Relaxed structures: VTe2

In VTe2, a fraction x of the Te atoms was replaced by Se. Every composition used one cell of 9 atoms with 6 of these sites, and the atoms and the lattice relaxed.

VTe2 (C2/m), relaxed in r2SCAN+D3(BJ) (VASP):
{"group": "C2/m", "cell": {"a": 14.297, "b": 3.579, "c": 9.136, "beta": 110.83}, "sites": [["Te", "4i", 0.0079, 0, 0.3031], ["Te", "4i", 0.1449, 0.5, 0.0178], ["Te", "4i", 0.2068, 0.5, 0.6183], ["V", "2a", 0, 0, 0], ["V", "4i", 0.1392, 0.5, 0.2926]]}

V3Te4Se2 (Cm), relaxed in rev-vdW-DF2 (VASP):
{"group": "Cm", "cell": {"a": 14.0, "b": 3.467, "c": 9.175, "beta": 113.04}, "sites": [["Se", "2a", 0.1343, 0.5, 0.0355], ["Se", "2a", 0.2178, 0.5, 0.6045], ["Te", "2a", 0.0031, 0, 0.3065], ["Te", "2a", 0.0055, 0, 0.7092], ["Te", "2a", 0.302, 0, 0.3764], ["Te", "2a", 0.3399, 0, 0.9673], ["V", "2a", 0.14, 0.5, 0.2956], ["V", "2a", 0.3599, 0, 0.7008], ["V", "2a", 0.4975, 0.5, 0.0042]]}

V3Te2Se4 (Cm), relaxed in rev-vdW-DF2 (VASP):
{"group": "Cm", "cell": {"a": 13.806, "b": 3.379, "c": 8.758, "beta": 111.21}, "sites": [["Se", "2a", 0.0124, 0, 0.2943], ["Se", "2a", 0.286, 0, 0.3896], ["Se", "2a", 0.367, 0, 0.9837], ["Se", "2a", 0.4813, 0.5, 0.6933], ["Te", "2a", 0.1581, 0.5, 0.0123], ["Te", "2a", 0.1928, 0.5, 0.6286], ["V", "2a", 0.0019, 0, 0.9949], ["V", "2a", 0.1393, 0.5, 0.2923], ["V", "2a", 0.3613, 0, 0.711]]}

V3TeSe5 (Cm), relaxed in rev-vdW-DF2 (VASP):
{"group": "Cm", "cell": {"a": 13.496, "b": 3.348, "c": 8.561, "beta": 109.88}, "sites": [["Se", "2a", 0.0116, 0, 0.2986], ["Se", "2a", 0.1459, 0.5, 0.0141], ["Se", "2a", 0.2894, 0, 0.3836], ["Se", "2a", 0.363, 0, 0.9848], ["Se", "2a", 0.488, 0.5, 0.6941], ["Te", "2a", 0.1937, 0.5, 0.6299], ["V", "2a", 0.0048, 0, 0.998], ["V", "2a", 0.14, 0.5, 0.2869], ["V", "2a", 0.3638, 0, 0.7102]]}

VSe2 (C2/m), relaxed in r2SCAN+D3(BJ) (VASP):
{"group": "C2/m", "cell": {"a": 13.227, "b": 3.325, "c": 8.447, "beta": 110.04}, "sites": [["Se", "4i", 0.014, 0, 0.3042], ["Se", "4i", 0.1432, 0.5, 0.0191], ["Se", "4i", 0.2033, 0.5, 0.6254], ["V", "2a", 0, 0, 0], ["V", "4i", 0.1459, 0.5, 0.2996]]}

VSe2 (C2/m), relaxed in rev-vdW-DF2 (VASP):
{"group": "C2/m", "cell": {"a": 13.193, "b": 3.309, "c": 8.447, "beta": 109.9}, "sites": [["Se", "4i", 0.01, 0, 0.305], ["Se", "4i", 0.1453, 0.5, 0.018], ["Se", "4i", 0.2035, 0.5, 0.6232], ["V", "2a", 0, 0, 0], ["V", "4i", 0.143, 0.5, 0.2968]]}
